Relaxed structures: NaFeO2

A uniaxial stress strained NaFeO2 along [001]. Positive strain is tensile. The atoms and the rest of the lattice relaxed, so that the only stress is the imposed one.

NaFeO2 (C2/m), -2% uniaxial strain along [001], spin-polarized, relaxed in PBEsol (VASP):
{"group": "P2/m", "cell": {"a": 5.341, "b": 2.958, "c": 5.476, "beta": 108.41}, "sites": [["Fe", "1f", 0, 0.5, 0.5], ["Fe", "1g", 0.5, 0, 0.5], ["Na", "1a", 0, 0, 0], ["Na", "1e", 0.5, 0.5, 0], ["O", "2m", 0.2259, 0, 0.7], ["O", "2n", 0.2734, 0.5, 0.3]]}

NaFeO2 (C2/m), -1% uniaxial strain along [001], spin-polarized, relaxed in PBEsol (VASP):
{"group": "C2/m", "cell": {"a": 5.334, "b": 2.955, "c": 5.53, "beta": 108.61}, "sites": [["Fe", "2d", 0, 0.5, 0.5], ["Na", "2a", 0, 0, 0], ["O", "4i", 0.2267, 0, 0.6994]]}

NaFeO2 (C2/m), +1% uniaxial strain along [001], spin-polarized, relaxed in PBEsol (VASP):
{"group": "C2/m", "cell": {"a": 5.323, "b": 2.95, "c": 5.642, "beta": 109.18}, "sites": [["Fe", "2d", 0, 0.5, 0.5], ["Na", "2a", 0, 0, 0], ["O", "4i", 0.2283, 0, 0.6983]]}

NaFeO2 (C2/m), +2% uniaxial strain along [001], spin-polarized, relaxed in PBEsol (VASP) (doubtful):
{"group": "C2/m", "cell": {"a": 5.32, "b": 2.947, "c": 5.698, "beta": 109.54}, "sites": [["Fe", "2d", 0, 0.5, 0.5], ["Na", "2a", 0, 0, 0], ["O", "4i", 0.2293, 0, 0.6977]]}

NaFeO2 (C2/m), +2% uniaxial strain along [001], spin-polarized, relaxed in r2SCAN (VASP) (doubtful):
{"group": "C2/m", "cell": {"a": 5.256, "b": 2.996, "c": 5.694, "beta": 108.91}, "sites": [["Fe", "2d", 0, 0.5, 0.5], ["Na", "2a", 0, 0, 0], ["O", "4i", 0.2349, 0, 0.7008]]}

NaFeO2 (C2/m), +2% uniaxial strain along [001], other dimensions held, spin-polarized, relaxed in PBEsol (VASP):
{"group": "C2/m", "cell": {"a": 5.339, "b": 2.952, "c": 5.7, "beta": 109.25}, "sites": [["Fe", "2d", 0, 0.5, 0.5], ["Na", "2a", 0, 0, 0], ["O", "4i", 0.2282, 0, 0.6971]]}
